Relaxed structures: BaRh6Ge4

One point defect at a time was put into BaRh6Ge4: Ge vacancy (9-fold site); Rh vacancy (12-fold site); N interstitial. The perfect cell has 33 atoms. Its lattice was held, and the atoms relaxed.

A neutral Ge vacancy (9-fold site) in BaRh6Ge4 (P-6m2), 33-atom cell, relaxed in r2SCAN:
{"group": "R32", "cell": {"a": 12.552, "c": 11.689}, "sites": [["Ba", "9d", 0, 0.6615, 0], ["Ge", "6c", 0, 0, 0.3238], ["Ge", "9e", 0, 0.4654, 0.5], ["Ge", "18f", 0.0005, 0.4638, 0.8314], ["Rh", "9d", 0, 0.2023, 0], ["Rh", "9e", 0, 0.8722, 0.5], ["Rh", "18f", 0.0001, 0.8744, 0.8494], ["Rh", "18f", 0.0007, 0.199, 0.3329]]}

A neutral Ge vacancy (9-fold site) in BaRh6Ge4 (P-6m2), 33-atom cell, relaxed in PBEsol:
{"group": "R32", "cell": {"a": 12.479, "c": 11.601}, "sites": [["Ba", "9d", 0, 0.6612, 0], ["Ge", "6c", 0, 0, 0.3228], ["Ge", "9e", 0, 0.4668, 0.5], ["Ge", "18f", 0.0003, 0.4649, 0.8315], ["Rh", "9d", 0, 0.2024, 0], ["Rh", "9e", 0, 0.8724, 0.5], ["Rh", "18f", 0.0001, 0.8747, 0.8518], ["Rh", "18f", 0.0007, 0.1991, 0.3327]]}

A neutral Rh vacancy (12-fold site) in BaRh6Ge4 (P-6m2), 33-atom cell, relaxed in r2SCAN:
32
Lattice="3.6235 6.276 -3.8965 3.6235 -6.276 -3.8965 -7.2469 0 -3.8965" pbc="T T T"
Rh -1.46 -3.309 -7.771
Rh 1.458 -3.331 -7.788
Ge -3.652 -2.061 -7.752
Ge 3.618 -2.089 -7.793
Ba -0.001 0.001 -7.793
Rh 3.614 0.403 -7.798
Rh -2.182 2.921 -7.79
Rh 2.136 2.919 -7.815
Ge -1.426 -4.99 -5.853
Rh -3.651 -3.686 -5.865
Ge 5.078 1.257 -5.871
Rh -0.012 2.554 -5.855
Ge 3.538 3.579 -5.859
Rh -1.4 5.004 -5.87
Rh 1.407 4.989 -5.875
Ge 1.438 -5.014 -5.845
Rh 3.63 -3.713 -5.814
Ge -0.015 -2.546 -5.836
Rh -2.257 -1.271 -5.825
Rh 2.214 -1.289 -5.819
Rh 5.03 -1.267 -5.834
Ge -2.173 1.25 -5.818
Ge 2.178 1.241 -5.847
Ge -4.954 1.422 -5.83
Ge -3.61 3.769 -5.842
Ba -7.163 -0.058 -3.97
Rh 1.44 -3.358 -3.906
Ge -3.665 -2.083 -3.938
Rh -3.619 0.432 -3.887
Rh 3.626 0.429 -3.9
Rh 2.15 2.943 -3.896
Ba 0.092 -0.043 -3.823

A neutral Rh vacancy (12-fold site) in BaRh6Ge4 (P-6m2), 33-atom cell, relaxed in PBEsol:
32
Lattice="3.6024 6.2395 -3.8671 3.6024 -6.2395 -3.8671 -7.2047 0 -3.8671" pbc="T T T"
Rh 2.126 2.905 -7.755
Rh -1.453 -3.293 -7.714
Rh 1.447 -3.312 -7.73
Ge 3.6 -2.079 -7.734
Ge -3.641 -2.046 -7.684
Ba 0.001 -0.001 -7.734
Rh 3.592 0.403 -7.738
Rh -2.171 2.902 -7.729
Ge -1.427 -4.968 -5.808
Ge 1.44 -4.991 -5.801
Rh -3.626 -3.671 -5.818
Rh 3.611 -3.696 -5.769
Ge -0.014 -2.52 -5.793
Rh -2.236 -1.263 -5.784
Rh 2.2 -1.281 -5.777
Rh 4.999 -1.263 -5.785
Ge -2.15 1.24 -5.778
Ge 2.158 1.234 -5.805
Ge 5.056 1.242 -5.824
Ge -4.936 1.385 -5.786
Rh -0.009 2.541 -5.816
Ge 3.537 3.582 -5.815
Ge -3.592 3.754 -5.796
Rh -1.393 4.975 -5.824
Rh 1.404 4.96 -5.833
Rh 1.429 -3.34 -3.877
Ge -3.651 -2.063 -3.917
Ba -7.133 -0.055 -3.932
Rh -3.597 0.432 -3.858
Rh 3.605 0.429 -3.872
Rh 2.142 2.923 -3.867
Ba 0.083 -0.034 -3.803

A neutral N interstitial in BaRh6Ge4 (P-6m2), 33-atom cell, relaxed in r2SCAN:
34
Lattice="3.6235 6.276 -3.8965 3.6235 -6.276 -3.8965 -7.2469 0 -3.8965" pbc="T T T"
Rh -1.346 -3.395 -7.793
Ge -3.355 -2.236 -7.793
Ba -0.042 0.012 -7.801
Rh 3.632 0.475 -7.793
Rh -2.209 2.911 -7.793
Ge -0.01 4.184 -7.77
Rh 3.605 -3.697 -5.857
Ge -0.034 -2.522 -5.862
Rh 5.026 -1.255 -5.867
Rh 2.167 -1.224 -5.898
Ge -2.223 1.287 -5.851
Ge 2.149 1.342 -5.883
Rh -0.024 2.579 -5.855
Ge -3.619 3.759 -5.863
Ge -1.432 -5.004 -5.827
Ge 1.408 -4.977 -5.838
Rh -3.637 -3.707 -5.823
Rh -2.232 -1.256 -5.832
Rh -5.093 -1.248 -5.791
Ge -5.069 1.308 -5.827
Ge 5.029 1.292 -5.845
Ge 3.546 3.761 -5.806
Rh -1.423 5.017 -5.845
Rh 1.388 5.025 -5.835
Ba 3.602 -6.229 -3.889
Rh -1.453 -3.297 -3.909
Rh 1.463 -3.301 -3.887
N 2.215 -1.267 -3.896
Ba -0.076 0.055 -3.896
Rh -3.619 0.417 -3.883
Rh 3.6 0.401 -3.906
Rh -2.16 2.943 -3.91
Rh 2.139 2.924 -3.884
Ge 0.005 4.21 -3.919

A neutral N interstitial in BaRh6Ge4 (P-6m2), 33-atom cell, relaxed in PBEsol:
34
Lattice="3.6024 6.2395 -3.8671 3.6024 -6.2395 -3.8671 -7.2047 0 -3.8671" pbc="T T T"
Rh -1.339 -3.375 -7.734
Ge -3.348 -2.215 -7.734
Ba -0.04 0.01 -7.742
Rh 3.614 0.472 -7.733
Rh -2.194 2.891 -7.736
Ge -0.006 4.158 -7.711
Rh 2.162 -1.222 -5.854
Ge -1.433 -4.98 -5.782
Ge 1.408 -4.949 -5.791
Rh -3.61 -3.69 -5.777
Rh 3.588 -3.679 -5.814
Ge -0.029 -2.495 -5.817
Rh -2.215 -1.251 -5.788
Rh 5.003 -1.25 -5.824
Ge -5.048 1.29 -5.784
Ge -2.205 1.272 -5.811
Ge 2.132 1.323 -5.838
Ge 5.014 1.276 -5.801
Rh -0.024 2.559 -5.811
Ge -3.598 3.748 -5.819
Ge 3.533 3.749 -5.763
Rh -1.413 4.987 -5.801
Rh 1.385 4.998 -5.79
Rh -5.056 -1.245 -5.748
Ba 3.584 -6.193 -3.859
Rh -1.437 -3.279 -3.878
Rh 1.465 -3.268 -3.857
N 2.142 -1.225 -3.867
Ba -0.094 0.066 -3.867
Rh -3.598 0.415 -3.854
Rh 3.573 0.383 -3.877
Rh -2.148 2.926 -3.88
Rh 2.131 2.901 -3.856
Ge 0.009 4.183 -3.89
